Relaxed structures: K2MnH6

In K2MnH6, a fraction x of the K atoms was replaced by Na. Every composition used one cell of 9 atoms with 2 of these sites, and the atoms and the lattice relaxed.

K2MnH6 (Fm-3m), spin-polarized, relaxed in LDA (GPAW):
{"group": "Fm-3m", "cell": {"a": 7.836}, "sites": [["H", "24e", 0, 0, 0.2083], ["K", "8c", 0.25, 0.25, 0.25], ["Mn", "4a", 0, 0, 0]]}

K2MnH6 (Fm-3m), spin-polarized, relaxed in r2SCAN (GPAW):
{"group": "Fm-3m", "cell": {"a": 8.081}, "sites": [["H", "24e", 0, 0, 0.2031], ["K", "8c", 0.25, 0.25, 0.25], ["Mn", "4a", 0, 0, 0]]}

KNaMnH6 (F-43m), spin-polarized, relaxed in LDA (GPAW):
{"group": "F-43m", "cell": {"a": 7.509}, "sites": [["H", "24f", 0, 0, 0.2171], ["K", "4c", 0.25, 0.25, 0.25], ["Mn", "4a", 0, 0, 0], ["Na", "4d", 0.25, 0.25, 0.75]]}

KNaMnH6 (F-43m), spin-polarized, relaxed in r2SCAN (GPAW):
{"group": "F-43m", "cell": {"a": 7.741}, "sites": [["H", "24f", 0, 0, 0.2116], ["K", "4c", 0.25, 0.25, 0.25], ["Mn", "4a", 0, 0, 0], ["Na", "4d", 0.25, 0.25, 0.75]]}

Na2MnH6 (Fm-3m), spin-polarized, relaxed in LDA (GPAW):
{"group": "Fm-3m", "cell": {"a": 7.095}, "sites": [["H", "24e", 0, 0, 0.2292], ["Mn", "4a", 0, 0, 0], ["Na", "8c", 0.25, 0.25, 0.25]]}

Na2MnH6 (Fm-3m), spin-polarized, relaxed in r2SCAN (GPAW):
{"group": "Fm-3m", "cell": {"a": 7.291}, "sites": [["H", "24e", 0, 0, 0.2237], ["Mn", "4a", 0, 0, 0], ["Na", "8c", 0.25, 0.25, 0.25]]}
